Relaxed structures: SrCaPt2Cd

Films of SrCaPt2Cd with (010) faces were cut to different thicknesses. Each has the bulk's composition, and bare surfaces. Indices refer to the conventional cell of the ordered crystal (Imm2). The in-plane lattice was held at the bulk's, and all atoms relaxed.

The (010) surface of SrCaPt2Cd (Imm2), 5.8 Å film, relaxed in PBEsol (GPAW):
10
Lattice="4.4688 0 0 0 8.8353 0 0 0 18.5764" pbc="T T F"
Pt 2.234 8.631 6.894
Sr 0 1.786 7.543
Cd 2.234 4.578 7.787
Ca 0 7.066 7.837
Pt 0 4.445 9.162
Pt 2.234 0.027 9.415
Ca 2.234 2.649 10.74
Cd 0 0.16 10.789
Sr 2.234 6.204 11.034
Pt 0 4.213 11.682

The (010) surface of SrCaPt2Cd (Imm2), 8.8 Å film, relaxed in PBEsol (GPAW):
15
Lattice="4.4688 0 0 0 8.8353 0 0 0 21.4991" pbc="T T F"
Pt 2.234 8.612 6.817
Sr 0 1.783 7.572
Ca 0 7.023 7.744
Cd 2.234 4.481 7.88
Pt 2.234 0.079 9.322
Pt 0 4.402 9.398
Cd 0 0.168 10.75
Ca 2.234 2.684 10.75
Sr 2.234 6.235 10.75
Pt 0 4.402 12.102
Pt 2.234 0.079 12.177
Cd 2.234 4.481 13.619
Ca 0 7.023 13.755
Sr 0 1.783 13.927
Pt 2.234 8.612 14.682

The (010) surface of SrCaPt2Cd (Imm2), 11.7 Å film, relaxed in PBEsol (GPAW):
20
Lattice="4.4688 0 0 0 8.8353 0 0 0 24.4219" pbc="T T F"
Pt 2.234 8.602 6.838
Sr 0 1.759 7.589
Ca 0 7.013 7.742
Cd 2.234 4.455 7.872
Pt 2.234 0.071 9.355
Pt 0 4.403 9.412
Ca 2.234 2.68 10.718
Sr 2.234 6.231 10.738
Cd 0 0.106 10.787
Pt 0 4.439 12.087
Pt 2.234 0.021 12.335
Cd 2.234 4.524 13.635
Sr 0 1.813 13.684
Ca 0 7.098 13.704
Pt 2.234 8.82 15.01
Pt 0 4.489 15.067
Cd 0 0.037 16.55
Ca 2.234 2.596 16.679
Sr 2.234 6.177 16.832
Pt 0 4.184 17.584
